Relaxed structures: YPt2Si

Films of YPt2Si with (100) faces were cut to different thicknesses. Each has the bulk's composition, and bare surfaces. The in-plane lattice was held at the bulk's, and all atoms relaxed.

YPt2Si (Pnma), relaxed in r2SCAN:
{"group": "Pnma", "cell": {"a": 7.311, "b": 6.926, "c": 5.511}, "sites": [["Pt", "8d", 0.1799, 0.5511, 0.4084], ["Si", "4c", 0.1219, 0.25, 0.6364], ["Y", "4c", 0.0264, 0.75, 0.8635]]}

YPt2Si (Pnma), relaxed in PBEsol:
{"group": "Pnma", "cell": {"a": 7.259, "b": 6.919, "c": 5.44}, "sites": [["Pt", "8d", 0.1801, 0.5514, 0.4071], ["Si", "4c", 0.1198, 0.25, 0.6347], ["Y", "4c", 0.0267, 0.75, 0.8668]]}

YPt2Si (Pnma), relaxed in r2SCAN+SOC:
{"group": "Pnma", "cell": {"a": 7.312, "b": 6.917, "c": 5.499}, "sites": [["Pt", "8d", 0.1796, 0.5515, 0.408], ["Si", "4c", 0.1215, 0.25, 0.636], ["Y", "4c", 0.0269, 0.75, 0.8642]]}

The (100) surface of YPt2Si (Pnma), 3.6 Å film, relaxed in r2SCAN:
8
Lattice="6.9259 0 0 0 5.5117 0 0 0 15.6147" pbc="T T F"
Si 5.194 2.413 6.841
Pt 0.34 3.743 6.905
Pt 3.123 3.743 6.905
Y 1.731 0.716 7.004
Y 5.194 4.796 8.61
Pt 3.803 1.769 8.71
Pt 6.586 1.769 8.71
Si 1.731 3.099 8.774

The (100) surface of YPt2Si (Pnma), 3.6 Å film, relaxed in PBEsol:
8
Lattice="6.9189 0 0 0 5.4398 0 0 0 15.6147" pbc="T T F"
Si 5.189 2.419 6.804
Y 1.73 0.773 6.945
Pt 0.349 3.732 6.945
Pt 3.11 3.732 6.945
Pt 3.809 1.708 8.669
Pt 6.57 1.708 8.669
Y 5.189 4.667 8.67
Si 1.73 3.021 8.811

The (100) surface of YPt2Si (Pnma), 3.6 Å film, relaxed in r2SCAN+SOC:
8
Lattice="6.9163 0 0 0 5.4988 0 0 0 15.6147" pbc="T T F"
Si 5.187 2.425 6.834
Pt 0.347 3.726 6.906
Pt 3.112 3.726 6.906
Y 1.729 0.724 6.991
Y 5.187 4.775 8.624
Pt 3.805 1.773 8.708
Pt 6.57 1.773 8.708
Si 1.729 3.074 8.781

The (100) surface of YPt2Si (Pnma), 7.3 Å film, relaxed in r2SCAN:
16
Lattice="6.9259 0 0 0 5.5117 0 0 0 19.2445" pbc="T T F"
Pt 0.373 3.279 6.693
Pt 3.09 3.279 6.693
Si 5.194 2.089 6.84
Y 1.731 0.715 7.511
Y 5.194 4.821 7.952
Si 1.731 3.476 8.668
Pt 3.818 2.194 9.219
Pt 6.57 2.194 9.219
Pt 0.355 4.95 10.025
Pt 3.108 4.95 10.025
Si 5.194 0.72 10.577
Y 1.731 2.065 11.293
Y 5.194 3.471 11.733
Si 1.731 4.845 12.405
Pt 3.835 0.523 12.551
Pt 6.553 0.523 12.551

The (100) surface of YPt2Si (Pnma), 7.3 Å film, relaxed in PBEsol:
16
Lattice="6.9189 0 0 0 5.4398 0 0 0 19.2445" pbc="T T F"
Pt 0.377 3.257 6.71
Pt 3.082 3.257 6.71
Si 5.189 2.074 6.874
Y 1.73 0.684 7.52
Y 5.189 4.768 7.968
Si 1.73 3.408 8.683
Pt 3.819 2.156 9.205
Pt 6.559 2.156 9.205
Pt 0.36 4.876 10.04
Pt 3.099 4.876 10.04
Si 5.189 0.688 10.561
Y 1.73 2.048 11.276
Y 5.189 3.403 11.724
Si 1.73 4.794 12.371
Pt 3.837 0.537 12.535
Pt 6.542 0.537 12.535

The (100) surface of YPt2Si (Pnma), 7.3 Å film, relaxed in r2SCAN+SOC:
16
Lattice="6.9163 0 0 0 5.4988 0 0 0 19.2445" pbc="T T F"
Pt 0.374 3.277 6.693
Pt 3.084 3.277 6.693
Si 5.187 2.1 6.834
Y 1.729 0.7 7.504
Y 5.187 4.816 7.954
Si 1.729 3.457 8.671
Pt 3.812 2.184 9.213
Pt 6.562 2.184 9.213
Pt 0.354 4.933 10.032
Pt 3.104 4.933 10.032
Si 5.187 0.707 10.574
Y 1.729 2.067 11.29
Y 5.187 3.45 11.741
Si 1.729 4.85 12.411
Pt 3.832 0.528 12.552
Pt 6.542 0.528 12.552

The (100) surface of YPt2Si (Pnma), 10.9 Å film, relaxed in r2SCAN:
24
Lattice="6.9259 0 0 0 5.5117 0 0 0 22.8743" pbc="T T F"
Pt 0.377 3.375 6.688
Pt 3.086 3.375 6.688
Si 5.194 2.147 6.837
Y 1.731 0.769 7.465
Y 5.194 4.873 7.94
Si 1.731 3.537 8.678
Pt 3.813 2.198 9.154
Pt 6.576 2.198 9.154
Pt 0.357 5.004 10.098
Pt 3.106 5.004 10.098
Si 5.194 0.712 10.57
Y 1.731 2.028 11.257
Y 5.194 3.483 11.618
Si 1.731 4.8 12.305
Pt 3.82 0.507 12.776
Pt 6.569 0.507 12.776
Pt 0.35 3.313 13.721
Pt 3.113 3.313 13.721
Si 5.194 1.975 14.196
Y 1.731 0.639 14.935
Y 5.194 4.743 15.409
Si 1.731 3.364 16.037
Pt 3.84 2.136 16.186
Pt 6.549 2.136 16.186

The (100) surface of YPt2Si (Pnma), 10.9 Å film, relaxed in PBEsol:
24
Lattice="6.9189 0 0 0 5.4398 0 0 0 22.8743" pbc="T T F"
Pt 0.38 3.34 6.715
Pt 3.08 3.34 6.715
Si 5.189 2.127 6.877
Y 1.73 0.742 7.484
Y 5.189 4.819 7.973
Si 1.73 3.472 8.7
Pt 3.813 2.169 9.165
Pt 6.566 2.169 9.165
Pt 0.358 4.935 10.108
Pt 3.101 4.935 10.108
Si 5.189 0.699 10.589
Y 1.73 2.014 11.257
Y 5.189 3.426 11.617
Si 1.73 4.741 12.286
Pt 3.818 0.504 12.767
Pt 6.561 0.504 12.767
Pt 0.353 3.271 13.71
Pt 3.106 3.271 13.71
Si 5.189 1.968 14.174
Y 1.73 0.621 14.901
Y 5.189 4.698 15.39
Si 1.73 3.312 15.997
Pt 3.839 2.1 16.159
Pt 6.539 2.1 16.159

The (100) surface of YPt2Si (Pnma), 10.9 Å film, relaxed in r2SCAN+SOC:
24
Lattice="6.9163 0 0 0 5.4988 0 0 0 22.8743" pbc="T T F"
Pt 0.38 3.377 6.691
Pt 3.078 3.377 6.691
Si 5.187 2.174 6.828
Y 1.729 0.756 7.458
Y 5.187 4.881 7.941
Si 1.729 3.517 8.684
Pt 3.808 2.192 9.143
Pt 6.567 2.192 9.143
Pt 0.358 4.997 10.099
Pt 3.1 4.997 10.099
Si 5.187 0.718 10.573
Y 1.729 2.021 11.254
Y 5.187 3.478 11.62
Si 1.729 4.781 12.301
Pt 3.816 0.502 12.776
Pt 6.558 0.502 12.776
Pt 0.35 3.307 13.732
Pt 3.108 3.307 13.732
Si 5.187 1.982 14.19
Y 1.729 0.618 14.934
Y 5.187 4.743 15.417
Si 1.729 3.325 16.047
Pt 3.838 2.121 16.184
Pt 6.536 2.121 16.184
